Computed properties of Sc3BiO4Se2 (Amm2)

This crystal was built from Bi2O2Se (I4/mmm) by replacing 75% of the Bi by Sc in an ordered pattern.

How was it computed?
Structure relaxed by PBE in our DFT code. Also run on that structure: r2SCAN (VASP). Relaxed separately: the machine-learned potential SevenNet-0.

Computing times, on virtual CPUs of a shared Intel Xeon (Granite Rapids) server
Method | k-points | One run
PBE (our DFT code) | 4×4×4 | 56 s on 1 CPU
r2SCAN (VASP) | 4×4×4 | not given
SevenNet-0 | n/a | under 1 s on 1 CPU
One run is the wall time to compute the 10-atom cell from scratch, at fixed geometry with those k-points, plus any analysis of its bands, orbitals and charges, which differs between methods.

A machine-learned potential finds that this structure, once disturbed, distorts and gains at least 62 meV per atom. Spin-orbit coupling is left out of the properties listed below, though the crystal holds Bi.

Where are the atoms?
The crystal is orthorhombic (Amm2). Its primitive cell in JSON:
{"lattice_angstrom": [[-3.7167, -3.7167, 0.0], [-3.7136, 3.7136, 0.0], [1.8568, -1.8568, -5.8706]], "species": ["O", "O", "O", "O", "Se", "Se", "Sc", "Sc", "Sc", "Bi"], "fractional": [[0.7552, 0.4902, 0.4887], [0.2448, 0.9985, 0.4887], [0.7552, 0.9985, 0.4887], [0.2448, 0.4902, 0.4887], [0.0, 0.0044, 0.0088], [0.5, 0.5043, 0.0087], [0.0, 0.6597, 0.3194], [0.5, 0.1644, 0.3288], [0.0, 0.3273, 0.6546], [0.5, 0.8624, 0.7248]]}

What does the calculation predict?
Method | Band gap (eV) | Formation energy (eV/atom) | Volume per atom (Å³) | Harmonic-mean electron mass (m_e)
PBE | 0.93 | −2.355 | 16.21 | 0.775
SevenNet-0 | n/a | −2.433 | 16.06 | n/a
r2SCAN | 1.27 | n/a | n/a | 0.777

In PBE the gap is indirect; the valence edge is mainly Se p; the conduction edge is mainly Sc d and Bi p.

What is known of its stability?
At 0 K, PBE finds it unstable, with imaginary vibration at the zone centre (down to 54i cm⁻¹).